Relaxed structures: TiPt

The outermost plane of Pt on both faces of a (100) film of TiPt was replaced by Ni, Pd or Au. The film has 8 atoms in its cell. They relaxed, at the in-plane lattice that an earlier step gave it.

A (100) film of TiPt, about 9 Å thick, relaxed in PBE (GPAW):
8
Lattice="2.7741 0 0 0 4.8841 0 0 0 19.9434" pbc="T T F"
Pt 0 3.618 6.469
Ti 1.387 1.179 6.553
Ti 1.387 3.394 8.715
Pt 0 0.929 8.876
Pt 0 3.955 11.067
Ti 1.387 1.49 11.228
Ti 1.387 3.705 13.39
Pt 0 1.267 13.474

A (100) film of TiPt, about 9 Å thick, with Ni for the outermost Pt, relaxed in PBE (GPAW):
8
Lattice="2.7741 0 0 0 4.8841 0 0 0 19.9982" pbc="T T F"
Ti 1.387 1.262 6.636
Ni 0 3.73 6.738
Ti 1.387 3.399 8.762
Pt 0 0.897 8.871
Pt 0 3.987 11.127
Ti 1.387 1.485 11.236
Ni 0 1.154 13.26
Ti 1.387 3.622 13.362

A (100) film of TiPt, about 9 Å thick, with Pd for the outermost Pt, relaxed in PBE (GPAW):
8
Lattice="2.7741 0 0 0 4.8841 0 0 0 19.9982" pbc="T T F"
Pd 0 3.571 6.328
Ti 1.387 1.125 6.676
Ti 1.387 3.452 8.634
Pt 0 1.014 8.987
Pt 0 3.87 11.011
Ti 1.387 1.432 11.364
Ti 1.387 3.76 13.322
Pd 0 1.313 13.67

A (100) film of TiPt, about 9 Å thick, with Au for the outermost Pt, relaxed in PBE (GPAW):
8
Lattice="2.7741 0 0 0 4.8841 0 0 0 19.9982" pbc="T T F"
Au 0 3.644 6.186
Ti 1.387 1.199 6.65
Ti 1.387 3.435 8.686
Pt 0 0.988 8.968
Pt 0 3.896 11.03
Ti 1.387 1.449 11.312
Ti 1.387 3.686 13.348
Au 0 1.24 13.812
